Relaxed structures: FeCoB2

Films of FeCoB2 with (010) faces were cut to different thicknesses. Each has the bulk's composition, and bare surfaces. Indices refer to the conventional cell of the ordered crystal (Amm2). The in-plane lattice was held at the bulk's, and all atoms relaxed.

The (010) surface of FeCoB2 (Amm2), 5.7 Å film, spin-polarized, relaxed in PBE (VASP):
16
Lattice="7.3111 0 0 0 3.0019 0 0 0 17.3033" pbc="T T F"
Fe 2.523 0 6.536
B 0.471 0 6.606
Co 4.771 1.501 6.626
B 6.842 1.501 6.634
B 4.199 0 7.847
B 3.106 1.501 7.856
Fe 6.3 0 7.959
Co 1.031 1.501 7.982
Fe 2.644 0 9.344
Co 4.687 1.501 9.321
B 6.762 1.501 9.448
B 0.544 0 9.457
B 4.127 0 10.697
Co 1.116 1.501 10.677
B 3.187 1.501 10.669
Fe 6.178 0 10.767

The (010) surface of FeCoB2 (Amm2), 7.2 Å film, spin-polarized, relaxed in PBE (VASP):
20
Lattice="7.3111 0 0 0 3.0019 0 0 0 18.7377" pbc="T T F"
Fe 2.552 0 6.543
B 0.471 0 6.562
Co 4.751 1.501 6.644
B 6.842 1.501 6.583
B 4.187 0 7.902
Fe 6.293 0 7.937
Co 1.028 1.501 7.936
B 3.1 1.501 7.904
B 0.553 0 9.369
Fe 2.636 0 9.369
Co 4.676 1.501 9.369
B 6.799 1.501 9.369
B 4.187 0 10.836
Fe 6.293 0 10.8
Co 1.028 1.501 10.802
B 3.1 1.501 10.834
Co 4.751 1.501 12.094
B 0.471 0 12.176
Fe 2.552 0 12.195
B 6.842 1.501 12.154

The (010) surface of FeCoB2 (Amm2), 8.6 Å film, spin-polarized, relaxed in PBE (VASP):
24
Lattice="7.3111 0 0 0 3.0019 0 0 0 20.1722" pbc="T T F"
Fe 2.542 0 6.542
B 0.474 0 6.574
Co 4.76 1.501 6.626
B 6.85 1.501 6.591
B 4.19 0 7.881
Fe 6.295 0 7.942
B 3.096 1.501 7.883
Co 1.023 1.501 7.954
Co 4.672 1.501 9.33
B 0.539 0 9.404
Fe 2.63 0 9.359
B 6.797 1.501 9.4
B 4.194 0 10.768
Fe 6.286 0 10.813
Co 1.016 1.501 10.842
B 3.141 1.501 10.772
Fe 2.64 0 12.23
Co 4.679 1.501 12.218
B 0.535 0 12.291
B 6.751 1.501 12.289
Co 1.105 1.501 13.546
B 4.129 0 13.598
Fe 6.197 0 13.63
B 3.194 1.501 13.581
